Orthorhombic PbZr3O8 from first principles

PbZr3O8 was built from PbSn3O8 (Cmmm; itself made from SnO2 by substitution) by replacing Sn by Zr.

How was it computed?
We optimised the atoms and lattice with plane-wave PBEsol in VASP, keeping the symmetry. We then ran the hybrid PBE0 (VASP) and TPSS (VASP) on the result. For comparison we relaxed it with the machine-learned potential SevenNet-0+D3(BJ).

Computing times, on virtual CPUs of a shared server
Method | k-points | One run
PBEsol (VASP) | 5×5×4 | 3.5 min on 1 CPU
TPSS (VASP) | 5×5×4 | 7.2 min on 1 CPU
PBE0 (VASP) | 3×3×2 | 7.6 min on 4 CPUs
SevenNet-0+D3(BJ) | n/a | under 1 s on 1 CPU
One run is the wall time to compute the 12-atom cell from scratch, at fixed geometry with those k-points, plus any analysis of its bands, orbitals and charges, which differs between methods.

Spin-orbit coupling is left out of the properties listed below, though the crystal holds Pb.

Where are the atoms?
The crystal is orthorhombic (Cmmm). Its primitive cell in POSCAR format:
PbZr3O8
1.0
3.4727 -3.4461 0
3.4727 3.4461 0
0 0 6.5673
O Zr Pb
8 3 1
Direct
0.1985 0.1985 0.2588
0.8015 0.8015 0.2588
0.6876 0.3124 0
0.3124 0.6876 0
0.1985 0.1985 0.7412
0.8015 0.8015 0.7412
0.6939 0.3061 0.5
0.3061 0.6939 0.5
0.5 0.5 0.2532
0.5 0.5 0.7468
0 0 0.5
0 0 0

Zr has 6 O at 2.09 to 2.11 Å; Pb has 6 O at 2.15 to 2.19 Å.

What is known of its stability?
At 0 K, SevenNet-0+D3(BJ) finds no imaginary vibration in a supercell of 48 atoms.

What does the calculation predict?
Property | Method and value
Band gap (eV) | PBEsol gives 1.46, PBE0 gives 3.70, TPSS gives 1.63
Formation energy (eV/atom) | PBEsol gives −2.828, SevenNet-0+D3(BJ) gives −2.749
Volume per atom (Å³) | PBEsol gives 13.10, SevenNet-0+D3(BJ) gives 13.39
Bulk modulus (GPa) | SevenNet-0+D3(BJ) gives 178
Harmonic-mean electron mass (m_e) | PBEsol gives 0.469
Harmonic-mean hole mass (m_e) | PBEsol gives 1.84

In PBEsol the gap is direct; the valence edge is mainly O p; the conduction edge is mainly Pb s, O p and Zr d.